Relaxed structures: Bi2Sb2S3Te3

One point defect at a time was put into Bi2Sb2S3Te3: S vacancy (site 1 of 3); Te-on-S antisite (site 3 of 3); Bi vacancy (next to 6 S). The perfect cell has 30 atoms. Its lattice was held, and the atoms relaxed.

Bi2Sb2S3Te3 (Cm), relaxed in r2SCAN+D3(BJ) (VASP):
{"group": "Cm", "cell": {"a": 7.177, "b": 4.143, "c": 19.775, "beta": 96.95}, "sites": [["Bi", "2a", 0.2998, 0.5, 0.4009], ["Bi", "2a", 0.3068, 0, 0.9196], ["S", "2a", 0.0031, 0, 0.0086], ["S", "2a", 0.1101, 0, 0.3312], ["S", "2a", 0.4969, 0, 0.491], ["Sb", "2a", 0.1921, 0, 0.5775], ["Sb", "2a", 0.1988, 0.5, 0.0952], ["Te", "2a", 0.1089, 0.5, 0.8261], ["Te", "2a", 0.3886, 0.5, 0.6665], ["Te", "2a", 0.3949, 0, 0.1834]]}

Bi2Sb2S3Te3 (Cm), relaxed in rev-vdW-DF2 (VASP):
{"group": "Cm", "cell": {"a": 7.218, "b": 4.167, "c": 19.528, "beta": 97.08}, "sites": [["Bi", "2a", 0.2999, 0.5, 0.3997], ["Bi", "2a", 0.3063, 0, 0.9182], ["S", "2a", 0.0028, 0, 0.0083], ["S", "2a", 0.1093, 0, 0.3278], ["S", "2a", 0.497, 0, 0.4908], ["Sb", "2a", 0.1925, 0, 0.5787], ["Sb", "2a", 0.1989, 0.5, 0.0967], ["Te", "2a", 0.1075, 0.5, 0.8223], ["Te", "2a", 0.39, 0.5, 0.6702], ["Te", "2a", 0.3959, 0, 0.1872]]}

A neutral S vacancy (site 1 of 3) in Bi2Sb2S3Te3 (Cm), 30-atom cell, relaxed in r2SCAN+D3(BJ) (VASP):
29
Lattice="-6.2152 -3.5883 0 6.2152 -3.5883 0 2.0717 1.1961 19.6298" pbc="T T T"
S 2.073 -3.588 0.234
S 0.001 0.001 0.234
Sb 2.023 -5.951 1.786
Sb 0.053 -2.362 1.787
Sb 4.145 -2.449 1.786
Te 0.029 -4.8 3.543
Te 4.145 -4.751 3.543
Te 2.045 -1.211 3.544
S -2.072 -3.588 6.477
S 2.069 -3.587 6.507
S 0 -0.003 6.507
Bi -4.145 -2.393 7.871
Bi 0 -2.392 7.877
Bi 4.142 -2.393 7.871
S -0.003 -4.787 9.643
S 4.14 -4.786 9.643
S 2.074 -1.195 9.641
Sb -2.062 -3.583 11.342
Sb 2.059 -3.584 11.349
Sb -0.002 -0.013 11.349
Te -4.146 -2.394 13.084
Te -0.001 -2.393 13.129
Te 4.141 -2.394 13.084
Te 0.001 -4.809 16.251
Te 4.123 -4.771 16.251
Te 2.096 -1.182 16.256
Bi -1.881 -3.478 18.084
Bi 1.883 -3.48 18.083
Bi 0 -0.218 18.083

A neutral S vacancy (site 1 of 3) in Bi2Sb2S3Te3 (Cm), 30-atom cell, relaxed in rev-vdW-DF2 (VASP):
29
Lattice="-6.2509 -3.609 0 6.2509 -3.609 0 2.0836 1.203 19.3791" pbc="T T T"
S 2.084 -3.609 0.186
S 0.001 0 0.186
Sb -4.165 -2.405 1.796
Sb 0.003 -2.404 1.797
Sb 4.169 -2.404 1.796
Te 0.013 -4.819 3.566
Te 4.168 -4.797 3.566
Te 2.073 -1.209 3.564
S -2.081 -3.608 6.316
S 2.079 -3.605 6.343
S 0.001 -0.006 6.343
Bi -4.167 -2.407 7.734
Bi -0.001 -2.406 7.747
Bi 4.166 -2.405 7.734
S -0.007 -4.818 9.509
S 4.158 -4.815 9.509
S 2.095 -1.197 9.507
Sb -2.074 -3.603 11.21
Sb 2.071 -3.605 11.226
Sb -0.003 -0.013 11.226
Te -4.171 -2.409 12.979
Te -0.001 -2.407 13.044
Te 4.163 -2.408 12.979
Te 0 -4.841 16
Te 4.142 -4.797 16
Te 2.116 -1.184 16.008
Bi -1.964 -3.54 17.867
Bi 1.968 -3.543 17.862
Bi 0 -0.133 17.862

A neutral Te-on-S antisite (site 3 of 3) in Bi2Sb2S3Te3 (Cm), 30-atom cell, relaxed in r2SCAN+D3(BJ) (VASP):
30
Lattice="-6.2152 -3.5883 0 6.2152 -3.5883 0 2.0717 1.1961 19.6298" pbc="T T T"
S -2.073 -3.589 0.093
S 2.072 -3.591 0.125
S 6.213 -3.587 0.125
Sb -4.14 -2.394 1.79
Sb -0.003 -2.394 1.79
Sb 4.144 -2.388 1.79
Te 0.028 -4.801 3.522
Te 4.144 -4.752 3.522
Te 2.042 -1.213 3.522
Te -2.073 -3.589 6.214
S 2.073 -3.589 6.583
S 6.215 -3.586 6.583
Bi 2.009 -5.944 7.983
Bi 4.144 -2.465 7.983
Bi 0.062 -2.356 7.979
S -0.064 -4.745 9.733
S -2.07 -1.272 9.733
S 2.135 -1.16 9.734
Sb -2.07 -3.587 11.356
Sb 2.074 -3.586 11.435
Sb 0.003 0.001 11.435
Te 0.012 -2.385 13.147
Te 2.061 -5.973 13.153
Te 4.145 -2.405 13.153
Te -0.004 -4.782 16.174
Te -2.072 -1.201 16.174
Te 2.073 -1.195 16.172
Bi -2.071 -3.588 18.005
Bi 2.066 -3.587 17.998
Bi -0.002 -0.005 17.998

A neutral Te-on-S antisite (site 3 of 3) in Bi2Sb2S3Te3 (Cm), 30-atom cell, relaxed in rev-vdW-DF2 (VASP):
30
Lattice="-6.2509 -3.609 0 6.2509 -3.609 0 2.0836 1.203 19.3791" pbc="T T T"
S -2.085 -3.61 0.092
S 2.084 -3.611 0.116
S 6.249 -3.608 0.116
Sb -4.157 -2.411 1.792
Sb -0.009 -2.411 1.791
Sb 4.168 -2.395 1.792
Te 0.034 -4.831 3.547
Te 4.168 -4.773 3.547
Te 2.049 -1.223 3.547
Te -2.085 -3.61 6.078
S 2.084 -3.61 6.433
S 6.251 -3.608 6.433
Bi 2.017 -5.977 7.859
Bi 4.167 -2.483 7.859
Bi 0.065 -2.369 7.855
S -0.057 -4.778 9.606
S -2.083 -1.269 9.606
S 2.14 -1.171 9.608
Sb -2.081 -3.607 11.258
Sb 2.087 -3.607 11.3
Sb 0.004 0.002 11.3
Te 0.011 -2.4 13.047
Te 2.076 -6.008 13.054
Te 4.169 -2.416 13.054
Te -0.004 -4.811 15.898
Te -2.085 -1.207 15.898
Te 2.085 -1.202 15.896
Bi 2.08 -3.61 17.744
Bi -0.003 -0.003 17.744
Bi -2.086 -3.61 17.75

A neutral Bi vacancy (next to 6 S) in Bi2Sb2S3Te3 (Cm), 30-atom cell, relaxed in r2SCAN+D3(BJ) (VASP):
29
Lattice="-6.2152 -3.5883 0 6.2152 -3.5883 0 2.0717 1.1961 19.6298" pbc="T T T"
S -2.016 -3.616 0.231
S 2.076 -3.527 0.231
S -5.884 -3.397 0.395
Sb -4.182 -2.414 1.899
Sb 0.14 -2.376 2.062
Sb 4.228 -2.279 2.062
Te 0.081 -4.743 3.75
Te 2.148 -1.146 3.75
Te -1.894 -1.094 3.945
S -0.596 -0.344 5.806
S -2.065 -3.77 6.409
S 1.918 -3.492 6.409
Bi -0.167 -2.576 7.695
Bi 3.9 -2.445 7.695
S -0.184 -4.554 9.645
S 2.179 -1.47 9.645
S -2.125 -1.227 9.766
Sb -2.094 -3.558 11.192
Sb 2.087 -3.623 11.192
Sb -0.079 -0.046 11.328
Te -0.028 -2.391 12.989
Te 4.13 -2.417 12.989
Te -4.22 -2.437 13.091
Te 0.106 -4.755 16.234
Te 2.15 -1.119 16.234
Te -1.96 -1.132 16.271
Bi 0.051 0.03 18.048
Bi -1.927 -3.573 18.095
Bi 2.157 -3.471 18.095

A neutral Bi vacancy (next to 6 S) in Bi2Sb2S3Te3 (Cm), 30-atom cell, relaxed in rev-vdW-DF2 (VASP):
29
Lattice="-6.2509 -3.609 0 6.2509 -3.609 0 2.0836 1.203 19.3791" pbc="T T T"
S -2.006 -3.609 0.223
S 2.122 -3.542 0.223
S -5.972 -3.448 0.337
Sb -4.254 -2.456 1.923
Sb 0.125 -2.416 2.031
Sb 4.221 -2.293 2.031
Te 0.055 -4.782 3.779
Te 2.137 -1.17 3.779
Te -1.95 -1.126 3.899
S -0.576 -0.332 5.758
S -2.072 -3.764 6.268
S 1.955 -3.522 6.268
Bi -0.15 -2.592 7.601
Bi 3.931 -2.443 7.601
S -0.161 -4.659 9.525
S 2.135 -1.419 9.525
S -2.049 -1.183 9.628
Sb -2.104 -3.608 11.103
Sb 2.074 -3.627 11.103
Sb -0.083 -0.048 11.169
Te -0.018 -2.415 12.904
Te 4.15 -2.417 12.904
Te -4.204 -2.427 13.003
Te 0.124 -4.777 15.942
Te 2.176 -1.113 15.942
Te -1.975 -1.14 15.965
Bi -1.944 -3.586 17.822
Bi 2.174 -3.499 17.822
Bi 0.055 0.032 17.792
